Relaxed structures from a DFT study of interstitial P in LiNbO3 (R3c)

They can include metastable forms and reference structures, such as a clean host or a free molecule. Learned potentials proposed many of the starting structures, and made any amorphous part.

A periodic cell (Li16Nb16O48P, charge -1), relaxed in r2SCAN:
81
Lattice="-5.1376 -8.8986 0 -10.2753 0 0 -5.1376 -2.9662 -9.2559" pbc="T T T"
Li -5.143 -2.969 -9.232
Nb -17.956 -10.441 -8.597
Nb -15.473 -5.974 -8.621
Nb -12.845 -10.348 -8.537
Nb -10.274 -5.878 -8.546
O -14.529 -10.566 -7.667
O -9.408 -10.565 -7.668
O -12.153 -8.821 -7.674
O -14.43 -7.306 -7.695
O -14.753 -4.405 -7.692
O -6.723 -2.83 -7.671
O -17.294 -8.852 -7.6
O -9.313 -7.237 -7.63
O -11.943 -6.08 -7.63
O -6.849 -6.097 -7.633
O -9.547 -4.415 -7.604
O -11.876 -2.869 -7.627
Li -15.39 -8.924 -6.98
Li -7.651 -4.394 -6.966
Li -10.275 -8.91 -6.943
Li -12.886 -4.45 -6.945
Nb -7.661 -7.549 -6.317
Nb -12.92 -7.41 -6.275
Nb -5.116 -2.976 -6.294
Nb -10.284 -2.938 -6.255
O -8.743 -8.866 -5.511
O -10.987 -10.389 -5.355
O -16.109 -10.332 -5.352
O -13.895 -8.804 -5.401
O -11.26 -7.685 -5.403
O -11.286 -4.322 -5.382
O -6.188 -4.345 -5.41
O -13.741 -3.175 -5.35
O -8.602 -3.153 -5.355
O -16.329 -7.582 -5.307
O -13.558 -5.887 -5.335
O -8.518 -6.064 -5.075
Li -10.471 -5.976 -5.122
Li -12.852 -10.343 -4.643
Li -5.193 -5.896 -4.605
Li -2.603 -1.488 -4.635
Nb -10.34 -8.954 -3.948
Nb -15.366 -8.887 -3.91
Nb -12.82 -4.444 -3.93
Nb -7.663 -4.34 -3.902
P -8.955 -7.082 -3.583
O -12.129 -9.087 -3.138
O -11.85 -5.828 -3.06
O -4.081 -1.426 -3.11
O -6.752 -9.139 -3.028
O -14.733 -7.357 -2.993
O -6.617 -5.687 -3.038
O -4.201 -4.606 -3.004
O -12.114 -2.941 -3.033
O -6.928 -2.836 -3.025
O -9.307 -1.389 -3.027
O -9.297 -4.402 -2.946
Li -12.828 -7.414 -2.328
Li -10.288 -2.919 -2.25
Li -5.086 -2.942 -2.322
O -10.021 -7.967 -2.201
Li -7.322 -7.556 -2.079
Nb -10.174 -5.961 -1.782
Nb -5.12 -5.85 -1.575
Nb -2.574 -1.509 -1.648
Nb -7.684 -1.449 -1.636
O -8.254 -8.87 -0.69
O -13.543 -8.798 -0.734
O -6.09 -7.255 -0.698
O -8.592 -6.109 -0.674
O -10.917 -4.326 -0.744
O -5.858 -4.33 -0.711
O -3.573 -2.853 -0.731
O -8.644 -2.782 -0.692
O -11.161 -1.659 -0.739
O -6.009 -1.573 -0.718
O -13.782 -6.027 -0.642
O -11.389 -7.058 -0.548
Li -10.231 -8.73 -0.391
Li -12.787 -4.45 -0.071
Li -7.734 -4.43 -0.013

A periodic cell (Li16Nb16O48P, charge +1), relaxed in r2SCAN:
81
Lattice="-5.1376 -8.8986 0 -10.2753 0 0 -5.1376 -2.9662 -9.2559" pbc="T T T"
Li -7.727 -7.404 -9.192
Li -15.331 -3.011 -9.249
Nb -12.602 -10.347 -8.802
Nb -18.015 -10.362 -8.553
Nb -15.451 -5.883 -8.583
Nb -10.254 -5.88 -8.579
Li -15.463 -8.825 -7.974
O -12.013 -8.76 -7.96
O -14.406 -7.254 -7.765
O -11.978 -5.952 -7.751
O -9.383 -10.571 -7.661
O -17.345 -8.798 -7.659
O -9.354 -7.242 -7.652
O -14.722 -4.372 -7.687
O -9.61 -4.28 -7.704
O -6.819 -6.097 -7.635
O -11.793 -2.756 -7.614
O -6.72 -2.8 -7.642
O -14.28 -10.164 -7.295
Li -10.248 -8.902 -6.971
Li -12.875 -4.35 -6.955
Li -7.759 -4.408 -6.929
Nb -12.782 -7.243 -6.438
Nb -7.73 -7.402 -6.227
Nb -10.325 -3.009 -6.174
Nb -5.166 -3.029 -6.244
P -13.431 -9.549 -6.046
O -8.775 -8.785 -5.379
O -13.715 -3.134 -5.377
O -10.864 -10.394 -5.313
O -14.227 -8.357 -5.311
O -11.277 -7.617 -5.333
O -8.475 -5.875 -5.345
O -13.542 -5.773 -5.317
O -11.253 -4.365 -5.307
O -6.143 -4.36 -5.325
O -8.644 -3.248 -5.323
O -16.106 -10.367 -5.22
O -6.252 -7.53 -5.142
Li -15.395 -6.005 -4.685
Li -2.625 -1.498 -4.663
Li -10.314 -5.975 -4.623
Li -7.403 -1.836 -4.375
Nb -10.263 -8.929 -3.953
Nb -12.902 -4.435 -3.977
Nb -7.753 -4.543 -3.895
Nb -15.565 -8.924 -3.826
O -11.992 -9.169 -3.125
Li -12.883 -7.465 -3.104
O -9.665 -7.359 -3.057
O -6.964 -9.027 -2.981
O -14.779 -7.347 -3.013
O -11.907 -5.809 -3.026
O -6.772 -5.842 -2.952
O -9.43 -4.64 -3.007
O -4.293 -4.58 -3.026
O -7.072 -2.993 -2.993
O -12.199 -2.887 -3.026
O -4.188 -1.375 -2.998
O -9.339 -1.321 -2.973
Li -7.819 -7.391 -2.426
Li -10.289 -2.964 -2.338
Li -5.225 -2.957 -2.291
Nb -10.373 -5.945 -1.654
Nb -5.038 -5.858 -1.67
Nb -7.733 -1.46 -1.606
Nb -2.611 -1.506 -1.609
O -6.015 -7.369 -0.781
O -8.742 -2.829 -0.757
O -6.025 -1.658 -0.784
O -8.43 -8.856 -0.665
O -13.497 -8.849 -0.661
O -8.66 -6.165 -0.734
O -13.735 -6.067 -0.671
O -10.987 -4.432 -0.666
O -5.802 -4.377 -0.743
O -3.565 -2.865 -0.698
O -11.196 -1.649 -0.72
O -11.187 -7.275 -0.581
Li -7.722 -4.452 -0.182
Li -5.177 -0.063 -0.063

A periodic cell (Li16Nb16O48P, charge -2, atomic moments summing to 0.9 μB), relaxed in r2SCAN:
81
Lattice="-5.1376 -8.8986 0 -10.2753 0 0 -5.1376 -2.9662 -9.2559" pbc="T T T"
Nb -12.684 -10.341 -8.671
Nb -17.995 -10.412 -8.632
Nb -15.463 -5.899 -8.64
Nb -10.263 -5.932 -8.604
Li -15.465 -8.806 -8.079
O -12.114 -8.756 -7.821
O -9.402 -10.535 -7.661
O -17.327 -8.842 -7.651
O -9.275 -7.265 -7.679
O -14.397 -7.194 -7.749
O -11.927 -6.053 -7.688
O -14.782 -4.343 -7.695
O -9.613 -4.326 -7.731
O -11.863 -2.863 -7.673
O -6.839 -6.055 -7.643
O -6.778 -2.823 -7.627
O -14.464 -10.32 -7.408
Li -10.278 -8.843 -6.967
Li -12.917 -4.486 -6.995
Li -7.769 -4.419 -6.937
Nb -7.643 -7.439 -6.294
Nb -12.869 -7.344 -6.27
Nb -5.1 -2.97 -6.289
Nb -10.384 -3.048 -6.226
P -13.854 -9.468 -5.979
O -13.619 -5.696 -5.474
O -11.103 -7.616 -5.449
O -8.69 -3.273 -5.371
O -16.263 -10.51 -5.253
O -10.931 -10.335 -5.341
O -8.66 -8.754 -5.33
O -16.312 -7.528 -5.299
O -8.414 -5.919 -5.336
O -11.284 -4.453 -5.334
O -6.154 -4.275 -5.301
O -13.732 -3.095 -5.346
Li -10.263 -6.009 -4.697
Li -5.133 -5.891 -4.681
Li -7.765 -10.356 -4.57
O -13.533 -8.07 -4.517
Li -7.475 -1.759 -4.449
Nb -15.335 -8.942 -4.116
Nb -10.274 -8.911 -4.033
Nb -12.87 -4.472 -3.972
Nb -7.74 -4.533 -3.974
O -6.86 -9.151 -3.069
O -4.309 -4.622 -3.068
O -4.155 -1.375 -3.065
O -11.87 -9.139 -2.987
O -9.629 -7.36 -3.031
O -11.956 -5.868 -3.034
O -6.818 -5.817 -2.958
O -9.455 -4.609 -3.032
O -12.192 -2.991 -3.009
O -7.082 -2.949 -3.017
O -9.297 -1.356 -3.005
O -14.987 -7.374 -2.838
Li -12.974 -7.538 -2.707
Li -7.702 -7.481 -2.475
Li -10.296 -2.926 -2.355
Li -5.166 -2.943 -2.296
Nb -10.284 -5.934 -1.719
Nb -5.077 -5.896 -1.676
Nb -7.714 -1.495 -1.662
Nb -2.585 -1.404 -1.694
O -3.577 -2.823 -0.77
O -11.188 -1.641 -0.764
O -13.532 -8.825 -0.73
O -8.435 -8.811 -0.697
O -6.109 -7.291 -0.658
O -13.749 -6.061 -0.684
O -8.685 -6.106 -0.671
O -5.852 -4.367 -0.728
O -8.73 -2.813 -0.719
O -6.04 -1.665 -0.748
O -11.215 -7.233 -0.588
O -10.997 -4.432 -0.649
Li -5.18 -0.061 -0.07
Li -10.229 -0.027 -0.058
Li -7.705 -4.399 -0.004
Li -2.608 -4.403 -0.012

A periodic cell (Li16Nb16O48P, atomic moments summing to 0.7 μB), relaxed in r2SCAN:
81
Lattice="-5.1376 -8.8986 0 -10.2753 0 0 -5.1376 -2.9662 -9.2559" pbc="T T T"
Li -10.273 -11.849 -9.236
Li -12.857 -7.404 -9.25
Nb -17.964 -10.449 -8.58
Nb -15.46 -5.952 -8.574
Nb -10.267 -5.875 -8.597
Nb -12.822 -10.376 -8.524
O -9.399 -10.572 -7.656
O -12.164 -8.833 -7.666
O -14.422 -7.299 -7.691
O -14.727 -4.398 -7.676
O -6.707 -2.857 -7.678
O -14.51 -10.587 -7.649
O -17.284 -8.847 -7.61
O -9.318 -7.214 -7.595
O -11.899 -6.089 -7.597
O -6.835 -6.085 -7.615
O -9.565 -4.456 -7.552
O -11.873 -2.865 -7.612
Li -15.38 -8.929 -6.979
Li -10.281 -8.915 -6.976
Li -12.859 -4.455 -6.923
Li -7.662 -4.396 -6.946
Nb -7.653 -7.57 -6.327
Nb -12.916 -7.421 -6.252
Nb -5.104 -3.009 -6.271
Nb -10.282 -2.933 -6.241
Li -10.379 -5.971 -5.782
O -8.709 -8.88 -5.48
O -11.013 -10.391 -5.379
O -13.906 -8.798 -5.379
O -11.239 -7.669 -5.409
O -6.188 -4.352 -5.39
O -11.276 -4.339 -5.369
O -16.107 -10.331 -5.332
O -16.333 -7.568 -5.3
O -13.546 -5.891 -5.324
O -13.748 -3.18 -5.332
O -8.604 -3.17 -5.33
O -8.57 -6.089 -5.062
Li -12.881 -10.353 -4.647
Li -5.177 -5.891 -4.595
Li -2.583 -1.511 -4.618
Nb -10.352 -9.037 -3.984
Nb -15.392 -8.88 -3.897
Nb -12.779 -4.474 -3.911
Nb -7.672 -4.338 -3.869
P -9.154 -7.001 -3.638
O -12.116 -9.12 -3.154
O -4.093 -1.428 -3.104
O -6.808 -9.08 -3.032
O -14.728 -7.364 -2.982
O -11.859 -5.821 -2.975
O -6.672 -5.742 -3.022
O -4.203 -4.636 -3.018
O -12.124 -2.927 -3.034
O -6.91 -2.85 -3.008
O -9.318 -1.368 -3.007
O -9.278 -4.362 -2.889
O -10.015 -7.907 -2.294
Li -12.813 -7.44 -2.347
Li -5.063 -2.974 -2.333
Li -10.297 -2.895 -2.236
Li -7.378 -7.459 -2.096
Nb -10.189 -5.897 -1.683
Nb -5.105 -5.864 -1.584
Nb -7.688 -1.459 -1.629
Nb -2.554 -1.488 -1.635
O -8.296 -8.871 -0.686
O -13.514 -8.788 -0.739
O -6.102 -7.261 -0.705
O -8.58 -6.117 -0.686
O -10.934 -4.306 -0.723
O -5.852 -4.338 -0.716
O -8.646 -2.775 -0.675
O -3.561 -2.85 -0.737
O -11.158 -1.645 -0.727
O -6.005 -1.563 -0.713
O -13.783 -6.035 -0.621
O -11.342 -7.063 -0.517
Li -10.24 -8.713 -0.411
Li -12.796 -4.445 -0.068

A periodic cell (Li38Nb38O114P, charge -1), relaxed in r2SCAN:
191
Lattice="7.7065 10.3818 4.6279 12.8441 -1.4831 -4.6279 -5.1376 11.8649 -4.6279" pbc="T T T"
Li 7.705 10.368 -9.243
O 8.403 8.955 -7.66
O 6.178 10.495 -7.693
O 8.581 11.707 -7.641
Li 5.134 8.912 -6.947
Li 10.248 8.896 -6.925
Li 7.672 13.35 -6.938
Nb 10.254 14.82 -6.251
Nb 10.27 5.923 -6.247
Nb 2.53 10.37 -6.21
Nb 7.679 10.378 -6.24
O 12.165 3.027 -5.362
O 11.951 5.747 -5.369
O 4.431 7.487 -5.351
O 9.605 7.481 -5.355
O 9.379 10.189 -5.359
O 9.271 13.443 -5.353
O 6.785 14.629 -5.376
O 11.95 14.67 -5.376
O 9.308 4.583 -5.343
O 6.812 5.831 -5.345
O 1.573 8.984 -5.328
O 6.707 9.014 -5.349
O 11.892 9.037 -5.293
O -0.888 10.196 -5.345
O 4.235 10.182 -5.344
O 1.871 11.906 -5.336
O 7.002 11.911 -5.348
O 12.166 11.883 -5.299
O 4.148 13.438 -5.339
O 9.552 16.302 -5.315
O 11.827 17.912 -5.346
Li 12.809 7.367 -4.652
Li 5.122 11.836 -4.654
Li -0.014 11.872 -4.661
Li 10.277 2.945 -4.643
Li 2.558 7.409 -4.596
Li 7.704 7.422 -4.604
Li 10.264 11.847 -4.612
Li 7.661 16.256 -4.602
Li 12.857 16.353 -4.601
Nb 10.302 0 -3.973
Nb 7.664 4.428 -3.953
Nb 12.816 4.447 -3.925
Nb -0.015 8.896 -3.913
Nb 5.115 8.905 -3.914
Nb 10.241 8.893 -3.934
Nb -2.587 13.347 -3.898
Nb 7.726 13.342 -3.941
Nb 2.569 13.361 -3.938
Nb 12.827 13.44 -3.942
Nb 10.236 17.731 -3.903
Nb 15.45 17.811 -3.945
Li 12.825 10.514 -3.26
O 16.195 10.516 -3.221
O 10.951 1.548 -3.069
O 8.666 3.06 -3.079
O 11.148 4.27 -3.052
O 8.365 5.998 -3.065
O 13.496 6.018 -3.08
O 11.292 7.543 -3.057
O 5.828 10.443 -3.055
O 10.93 10.453 -3.061
O 13.903 12.105 -3.128
O 6.014 13.176 -3.057
O 8.376 14.88 -3.05
O 13.535 14.948 -3.058
O 3.413 17.596 -3.065
O 13.744 17.631 -3.059
O 8.709 -0.3 -2.998
O 3.492 3.145 -2.975
O 13.819 3.089 -3.034
O 6.019 4.261 -3.025
O 3.228 6.029 -3.042
O 0.972 7.543 -3.016
O 6.103 7.537 -3.032
O -1.684 8.746 -3.03
O 3.442 8.741 -3.021
O 8.592 8.718 -3.043
O 0.686 10.436 -3.039
O -1.606 11.965 -3.008
O 3.546 11.983 -3.037
O 8.678 11.989 -3.036
O 0.889 13.167 -3.035
O 11.17 13.175 -3.034
O 16.343 13.234 -3.047
O -1.89 14.882 -3.006
O 3.255 14.875 -3.028
O 0.969 16.436 -3.036
O 6.104 16.395 -3.043
O 11.252 16.388 -3.037
O 16.418 16.431 -3.048
O 8.551 17.605 -3.031
O 10.942 19.259 -3.015
O 5.539 1.518 -2.839
O 13.847 8.927 -2.807
Li 7.592 1.377 -2.728
Li 2.561 10.393 -2.365
Li 0.003 5.935 -2.294
Li 5.102 5.91 -2.292
Li 10.216 5.9 -2.324
Li 15.364 5.964 -2.297
Li 7.707 10.365 -2.288
Li 0.016 14.839 -2.314
Li 5.127 14.838 -2.3
Li 10.265 14.814 -2.271
Li 15.4 14.854 -2.31
Li 7.689 19.287 -2.301
Nb 5.176 11.931 -1.669
Nb 5.151 2.91 -1.591
Nb 10.234 2.934 -1.619
Nb 0.026 2.968 -1.617
Nb 12.745 7.33 -1.564
Nb 18.004 7.348 -1.633
Nb 2.552 7.434 -1.587
Nb 7.691 7.378 -1.616
Nb -0.014 11.869 -1.645
Nb 10.294 11.864 -1.592
Nb 15.429 11.938 -1.628
Nb 2.572 16.326 -1.605
Nb 7.69 16.32 -1.6
Nb 12.855 16.35 -1.602
Nb 5.177 20.83 -1.648
P 14.443 9.794 -1.336
O 7.044 8.957 -0.751
O 4.173 10.472 -0.783
O 17.171 11.656 -0.808
O 4.457 13.416 -0.752
O 14.696 13.59 -0.824
O 1.552 14.963 -0.771
O 1.874 0.067 -0.705
O 1.669 2.807 -0.697
O 6.807 2.823 -0.664
O 9.541 4.464 -0.745
O 4.417 4.556 -0.721
O 11.796 5.93 -0.743
O 1.572 6.061 -0.719
O 6.694 6.05 -0.722
O 14.451 7.069 -0.729
O 9.368 7.199 -0.733
O 4.225 7.27 -0.721
O 17.394 8.909 -0.723
O 1.848 8.975 -0.682
O 9.27 10.512 -0.739
O 19.615 10.486 -0.743
O 1.635 11.681 -0.691
O 6.803 11.695 -0.738
O 11.924 11.723 -0.665
O 9.597 13.424 -0.74
O 6.713 14.931 -0.743
O 11.863 14.979 -0.709
O 4.251 16.147 -0.735
O 9.365 16.154 -0.739
O 1.873 17.849 -0.727
O 7.002 17.846 -0.709
O 4.123 19.421 -0.747
O 1.691 20.568 -0.742
O 4.111 1.637 -0.612
O 11.981 8.763 -0.608
Li 2.562 4.455 -0.02
Li 7.683 4.459 0.022
Li 5.212 8.845 -0.013
Li 2.553 13.385 -0.007
Li 7.723 13.351 0.014
Li 12.857 13.365 0.021
Li 5.113 17.834 -0.024
Li 10.19 8.894 0.062
O 14.715 11.187 0.105
Li 15.69 8.625 0.193
Nb 12.921 10.31 0.538
Nb 2.756 10.413 0.591
Nb 5.084 5.876 0.687
Nb 10.247 5.898 0.716
Nb 7.699 10.376 0.706
Nb 5.165 14.844 0.708
Nb 10.275 14.849 0.713
O 3.421 5.772 1.612
O 10.929 7.383 1.633
O 5.803 7.465 1.556
O 3.546 9.029 1.598
O 8.668 9.004 1.572
O 13.846 9.006 1.639
O 11.13 10.109 1.575
O 6.016 10.201 1.558
O 8.404 11.924 1.572
O 6.141 13.47 1.572
O 8.581 14.67 1.573
O 5.85 16.388 1.58
Li 7.719 7.41 2.322
Li 10.331 11.821 2.266
Li 5.154 11.878 2.322

A periodic cell (Li38Nb38O114P, charge +1), relaxed in r2SCAN:
191
Lattice="7.7065 10.3818 4.6279 12.8441 -1.4831 -4.6279 -5.1376 11.8649 -4.6279" pbc="T T T"
Li 7.714 10.368 -9.218
O 8.416 8.942 -7.663
O 6.145 10.508 -7.673
O 8.625 11.663 -7.676
Li 7.668 13.281 -6.97
Li 5.183 8.916 -6.908
Li 10.296 8.875 -6.917
Nb 10.356 14.643 -6.425
Nb 10.293 5.919 -6.235
Nb 2.579 10.411 -6.202
Nb 7.732 10.353 -6.233
O 12.038 2.944 -5.499
O 9.299 4.565 -5.354
O 9.614 7.453 -5.351
O 1.592 9.023 -5.365
O 6.719 9.011 -5.356
O 11.847 9.012 -5.372
O -0.877 10.206 -5.357
O 7.048 11.892 -5.353
O 12.157 11.897 -5.355
O 4.094 13.448 -5.379
O 9.281 13.488 -5.371
O 12.034 14.603 -5.351
O 10.092 16.526 -5.373
O 6.838 5.767 -5.341
O 11.983 5.769 -5.318
O 4.463 7.481 -5.348
O 4.252 10.227 -5.326
O 9.4 10.18 -5.338
O 1.866 11.934 -5.342
O 6.687 14.52 -5.319
O 11.978 18.044 -5.24
Li 10.157 2.888 -4.658
Li 12.831 7.469 -4.703
Li 2.575 7.414 -4.614
Li 7.727 7.423 -4.626
Li 10.286 11.848 -4.607
Li 0.019 11.861 -4.609
Li 5.147 11.875 -4.623
Li 12.812 16.309 -4.643
Li 7.236 16.17 -4.355
Nb 12.734 4.171 -4.201
Nb -2.569 13.26 -3.976
Nb 10.256 -0.016 -3.924
Nb 7.693 4.465 -3.928
Nb 0.015 8.906 -3.919
Nb 5.14 8.897 -3.916
Nb 10.314 8.876 -3.916
Nb 7.708 13.312 -3.924
Nb 2.584 13.352 -3.91
Nb 12.827 13.406 -3.949
Nb 15.423 17.784 -3.913
Nb 10.311 17.888 -3.807
O 13.804 2.863 -3.353
O 10.94 1.533 -3.072
O 3.578 3.07 -3.055
O 8.685 3.077 -3.066
O 3.261 5.979 -3.051
O 1.015 7.531 -3.073
O 11.345 7.489 -3.066
O -1.567 11.943 -3.067
O 8.723 11.968 -3.057
O 13.853 11.997 -3.064
O -1.793 14.818 -3.146
O 8.335 14.919 -3.09
O 8.592 -0.161 -3.031
O 5.859 1.557 -3.045
O 11.206 4.219 -3.048
O 6.037 4.273 -3.042
O 8.42 5.982 -3.027
O 6.138 7.526 -3.049
O 13.759 8.582 -3.043
O -1.652 8.711 -3.031
O 3.462 8.718 -3.037
O 8.628 8.695 -3.047
O 0.709 10.431 -3.04
O 5.833 10.428 -3.038
O 10.992 10.407 -3.031
O 16.073 10.417 -3.046
O 3.564 11.983 -3.039
O 6.033 13.146 -3.033
O 0.9 13.155 -3.038
O 11.169 13.157 -3.046
O 16.319 13.167 -3.03
O 3.263 14.899 -3.044
O 13.544 14.902 -3.016
O 1.003 16.419 -3.041
O 16.433 16.432 -3.035
O 6.052 16.483 -2.98
O 11.276 16.47 -2.988
O 3.41 17.648 -3.039
O 8.612 17.633 -3.014
O 13.769 17.63 -3.016
O 11.044 19.417 -3.008
O 13.721 5.522 -2.687
Li 0.038 5.925 -2.495
Li 7.708 1.486 -2.292
Li 5.134 5.921 -2.312
Li 10.334 5.906 -2.319
Li 15.716 5.928 -2.331
Li 2.577 10.381 -2.305
Li 7.729 10.374 -2.335
Li 12.882 10.396 -2.336
Li 0.065 14.799 -2.3
Li 5.141 14.826 -2.294
Li 10.261 14.837 -2.344
Li 15.425 14.832 -2.303
Li 7.717 19.292 -2.3
Nb 5.145 2.954 -1.597
Nb 10.219 2.955 -1.637
Nb 2.586 7.412 -1.617
Nb 7.71 7.396 -1.636
Nb 12.831 7.478 -1.555
Nb 18.054 7.453 -1.587
Nb 0.012 11.871 -1.607
Nb 5.144 11.86 -1.605
Nb 10.301 11.864 -1.607
Nb 15.368 11.872 -1.627
Nb 2.573 16.306 -1.587
Nb 7.71 16.321 -1.585
Nb 12.856 16.315 -1.595
Nb 5.159 20.728 -1.609
P 13.782 4.472 -1.445
O 1.876 0.044 -0.754
O 4.16 1.564 -0.765
O 1.685 2.741 -0.805
O 4.465 4.505 -0.756
O 1.55 6.038 -0.782
O 9.295 10.489 -0.754
O 17.058 11.65 -0.75
O 6.825 11.677 -0.752
O 9.598 13.405 -0.752
O 6.813 2.798 -0.714
O 9.606 4.509 -0.72
O 6.72 6.038 -0.742
O 11.758 6.149 -0.703
O 4.252 7.231 -0.735
O 14.5 7.24 -0.651
O 9.348 7.274 -0.698
O 1.875 8.921 -0.712
O 7.011 8.951 -0.747
O 12.147 8.98 -0.711
O 17.309 8.987 -0.747
O 4.14 10.477 -0.735
O 14.396 10.487 -0.744
O 19.573 10.476 -0.739
O 1.67 11.655 -0.711
O 11.961 11.692 -0.712
O 4.443 13.394 -0.733
O 14.729 13.416 -0.728
O 1.611 14.93 -0.726
O 6.719 14.944 -0.74
O 11.87 14.948 -0.726
O 4.251 16.134 -0.723
O 9.388 16.133 -0.734
O 1.889 17.853 -0.711
O 7.025 17.858 -0.719
O 4.178 19.382 -0.723
O 1.76 20.599 -0.739
Li 2.572 4.43 -0.115
Li 7.707 13.338 -0.053
Li 7.711 4.435 0.021
Li 5.136 8.881 0.014
Li 10.278 8.926 0.026
Li 15.424 8.929 0.01
Li 2.551 13.329 0.025
Li 12.853 13.353 0.012
Li 5.151 17.784 0.02
Nb 7.708 10.316 0.648
Nb 5.178 5.916 0.692
Nb 10.212 5.978 0.722
Nb 2.608 10.355 0.699
Nb 12.869 10.404 0.735
Nb 5.139 14.815 0.709
Nb 10.293 14.814 0.7
O 3.473 5.697 1.508
O 8.426 11.9 1.522
O 6.129 13.414 1.525
O 5.814 7.463 1.599
O 10.967 7.494 1.595
O 3.62 9.019 1.594
O 8.71 9.007 1.575
O 13.852 9.026 1.593
O 6.059 10.23 1.567
O 11.185 10.2 1.584
O 8.603 14.638 1.557
O 5.84 16.362 1.582
Li 7.697 7.419 2.349
Li 10.314 11.843 2.283
Li 5.097 11.871 2.322
Nb 7.745 13.193 2.902
